Crystal record: TiNbSb (I4/mmm)

TiNbSb was built from TiTaSb (I4/mmm) by replacing Ta by Nb.

How was it computed?
The geometry is from r2SCAN (our DFT code, 500 eV cutoff) under symmetry constraints. Values from the hybrid HSE06 (our DFT code) and PBEsol (our DFT code) follow a separate relaxation.

Computing times, on virtual CPUs of a shared AMD EPYC server
Method | k-points | One run
r2SCAN (our DFT code) | 10×10×10 | 64 s on 1 CPU
PBEsol (our DFT code) | 10×10×10 | 44 s on 1 CPU
MS2 (VASP) | 10×10×10 | not given
HSE06 (our DFT code) | 8×8×8 | 33 s on 8 CPUs
One run is the wall time to compute the 6-atom cell from scratch, at fixed geometry with those k-points, plus any analysis of its bands, orbitals and charges, which differs between methods.

A machine-learned potential finds that this structure, once disturbed, distorts and gains at least 5 meV per atom. HSE06 tends to make a metal's bands too wide and its moments too large, so a GGA is often nearer to measurement. The density of states is a broadened average over interpolated bands, and can be 20% or more from the value at the Fermi level itself.

What does the calculation predict?
Formation energy (eV/atom): r2SCAN gives −0.467, HSE06 gives −0.494, PBEsol gives −0.432
Volume per atom (Å³): r2SCAN gives 19.52, HSE06 gives 19.19, PBEsol gives 18.96
Bulk modulus (GPa): HSE06 gives 137, PBEsol gives 134
Density of states at E_F (states/eV per atom): r2SCAN gives 0.67, HSE06 gives 0.49, PBEsol gives 0.71
Shear modulus (GPa): PBEsol gives 31
Highest phonon at Γ (cm⁻¹): r2SCAN gives 260, HSE06 gives 271, PBEsol gives 263

It has no band gap in r2SCAN, and the states at the Fermi level are mainly Ti d and Nb d. It has none in HSE06 either.

What is known of its stability?
At 0 K, r2SCAN finds no imaginary vibration at the zone centre, though the machine-learned potential PET-MAD-S 1.6 finds almost no stiffness against one strain.

Where are the atoms?
The crystal is tetragonal (I4/mmm). Its primitive cell in extended XYZ format, in Å:
6
Lattice="0 -2.8508 -2.8508 0 -2.8508 2.8508 -7.2052 0 -2.8508" pbc="T T T"
Ti -4.909 -2.851 0
Ti -2.296 -2.851 -2.851
Sb -2.122 -2.851 0
Sb -5.083 -2.851 -2.851
Nb 0 -1.425 -1.425
Nb 0 -1.425 1.425